Relaxed structures: Ga5AlN6

A uniaxial stress strained Ga5AlN6 along [010]. Positive strain is tensile. Indices refer to the conventional cell of the ordered crystal (Cm). On the hexagonal axes of the simpler crystal in which Al and Ga aren't told apart, [010] is of the type <11-20>. The atoms and the rest of the lattice relaxed, so that the only stress is the imposed one.

Ga5AlN6 (Cm), -1.2% uniaxial strain along [010], relaxed in PBE (VASP):
{"group": "Cm", "cell": {"a": 11.832, "b": 3.165, "c": 7.632, "beta": 105.1}, "sites": [["Al", "2a", 0.3894, 0, 0.2772], ["Ga", "2a", 0.0549, 0, 0.6092], ["Ga", "2a", 0.111, 0, 0.2234], ["Ga", "2a", 0.223, 0.5, 0.9455], ["Ga", "2a", 0.2788, 0.5, 0.5534], ["Ga", "2a", 0.4442, 0, 0.8903], ["N", "2a", 0.0963, 0.5, 0.0691], ["N", "2a", 0.1537, 0.5, 0.6809], ["N", "2a", 0.2663, 0, 0.398], ["N", "2a", 0.3214, 0, 0.022], ["N", "2a", 0.4297, 0.5, 0.736], ["N", "2a", 0.4814, 0.5, 0.345]]}

Ga5AlN6 (Cm), -2.4% uniaxial strain along [010], relaxed in PBE (VASP):
{"group": "Cm", "cell": {"a": 11.859, "b": 3.126, "c": 7.653, "beta": 105.0}, "sites": [["Al", "2a", 0.3892, 0, 0.2771], ["Ga", "2a", 0.0545, 0, 0.6091], ["Ga", "2a", 0.111, 0, 0.2239], ["Ga", "2a", 0.2227, 0.5, 0.9453], ["Ga", "2a", 0.2788, 0.5, 0.5539], ["Ga", "2a", 0.4442, 0, 0.8908], ["N", "2a", 0.096, 0.5, 0.0679], ["N", "2a", 0.1543, 0.5, 0.6817], ["N", "2a", 0.2659, 0, 0.3968], ["N", "2a", 0.322, 0, 0.0228], ["N", "2a", 0.4294, 0.5, 0.7348], ["N", "2a", 0.4821, 0.5, 0.3458]]}

Ga5AlN6 (Cm), -3.6% uniaxial strain along [010], relaxed in PBE (VASP):
{"group": "Cm", "cell": {"a": 11.885, "b": 3.088, "c": 7.673, "beta": 104.91}, "sites": [["Al", "2a", 0.3889, 0, 0.277], ["Ga", "2a", 0.0542, 0, 0.6089], ["Ga", "2a", 0.111, 0, 0.2244], ["Ga", "2a", 0.2223, 0.5, 0.9451], ["Ga", "2a", 0.2788, 0.5, 0.5545], ["Ga", "2a", 0.4442, 0, 0.8914], ["N", "2a", 0.0957, 0.5, 0.0667], ["N", "2a", 0.155, 0.5, 0.6825], ["N", "2a", 0.2656, 0, 0.3957], ["N", "2a", 0.3226, 0, 0.0236], ["N", "2a", 0.4291, 0.5, 0.7337], ["N", "2a", 0.4827, 0.5, 0.3466]]}

Ga5AlN6 (Cm), -3.6% uniaxial strain along [010], other dimensions held, relaxed in PBE (VASP):
{"group": "Cm", "cell": {"a": 11.805, "b": 3.088, "c": 7.611, "beta": 105.2}, "sites": [["Al", "2a", 0.389, 0, 0.2771], ["Ga", "2a", 0.0543, 0, 0.6092], ["Ga", "2a", 0.1109, 0, 0.2243], ["Ga", "2a", 0.2224, 0.5, 0.9454], ["Ga", "2a", 0.2786, 0.5, 0.5542], ["Ga", "2a", 0.444, 0, 0.8912], ["N", "2a", 0.096, 0.5, 0.0673], ["N", "2a", 0.1547, 0.5, 0.6819], ["N", "2a", 0.2659, 0, 0.3962], ["N", "2a", 0.3224, 0, 0.023], ["N", "2a", 0.4294, 0.5, 0.7342], ["N", "2a", 0.4825, 0.5, 0.3461]]}
